Relaxed structures: SnReSe4

Hydrostatic pressure was applied to SnReSe4. The atoms and the lattice relaxed at each pressure.

SnReSe4 (P2/m), at 0.5 GPa, spin-polarized, relaxed in rev-vdW-DF2 (VASP):
{"group": "P2/m", "cell": {"a": 5.616, "b": 3.471, "c": 6.995, "beta": 94.29}, "sites": [["Re", "1f", 0, 0.5, 0.5], ["Se", "2m", 0.2613, 0, 0.3515], ["Se", "2n", 0.278, 0.5, 0.7933], ["Sn", "1a", 0, 0, 0]]}

SnReSe4 (P2/m), at 1 GPa, spin-polarized, relaxed in rev-vdW-DF2 (VASP):
{"group": "P2/m", "cell": {"a": 5.58, "b": 3.461, "c": 6.986, "beta": 94.41}, "sites": [["Re", "1f", 0, 0.5, 0.5], ["Se", "2m", 0.263, 0, 0.3515], ["Se", "2n", 0.2801, 0.5, 0.7937], ["Sn", "1a", 0, 0, 0]]}

SnReSe4 (P2/m), at 1.5 GPa, spin-polarized, relaxed in rev-vdW-DF2 (VASP):
{"group": "P2/m", "cell": {"a": 5.548, "b": 3.451, "c": 6.979, "beta": 94.53}, "sites": [["Re", "1f", 0, 0.5, 0.5], ["Se", "2m", 0.2644, 0, 0.3515], ["Se", "2n", 0.2819, 0.5, 0.7941], ["Sn", "1a", 0, 0, 0]]}
